Computed properties of HfTi3Si2V2 (Pm)

This crystal was modelled from HfTi3Si2Ge2 (Pm; itself made from TiSi by substitution) by replacing Ge by V.

How was it computed?
We optimised the atoms and lattice with plane-wave r2SCAN in VASP, keeping the symmetry. For comparison we relaxed it with PBE (VASP) and the machine-learned potential PET-OMAD-S.

Computing times, on virtual CPUs of a shared server
Method | k-points | One run
r2SCAN (VASP) | 7×10×5 | not given
r2SCAN (GPAW) | 7×10×5 | 5.5 min on 8 CPUs
PBE (VASP) | 7×10×5 | not given
LAK (VASP) | 7×10×5 | not given
PET-OMAD-S | n/a | under 1 s on 1 CPU
One run is the wall time to compute the 8-atom cell from scratch, at fixed geometry with those k-points, plus any analysis of its bands, orbitals and charges, which differs between methods.

The cell's proportions changed by 37% as it relaxed. The density of states is a broadened average over interpolated bands, and can be 20% or more from the value at the Fermi level itself.

Where are the atoms?
{"space_group": "Pm (No. 6)", "abc_angstrom": [5.285, 4.114, 5.928], "angles": [90, 104.28, 90], "sites": [["Si", "1a", 0.5618, 0, 0.719], ["Si", "1b", 0.8265, 0.5, 0.2854], ["Ti", "1a", 0.0495, 0, 0.5656], ["Ti", "1b", 0.3441, 0.5, 0.4294], ["Ti", "1b", 0.4002, 0.5, 0.9417], ["V", "1a", 0.5568, 0, 0.2811], ["V", "1b", 0.8399, 0.5, 0.7179], ["Hf", "1a", 0.0151, 0, 0.0599]]}

What is known of its stability?
At 0 K, PET-OMAD-S finds no imaginary vibration in a supercell of 64 atoms.

What does the calculation predict?
Property | Method and value
Formation energy (eV/atom) | r2SCAN gives −0.401, PBE gives −0.381, PET-OMAD-S gives −0.407
Volume per atom (Å³) | r2SCAN gives 15.61, PBE gives 15.77, PET-OMAD-S gives 15.36
Bulk modulus (GPa) | PET-OMAD-S gives 131
Density of states at E_F (states/eV per atom) | r2SCAN gives 0.87, PBE gives 0.99

It has no band gap in r2SCAN, and the states at the Fermi level are mainly V d and Ti d.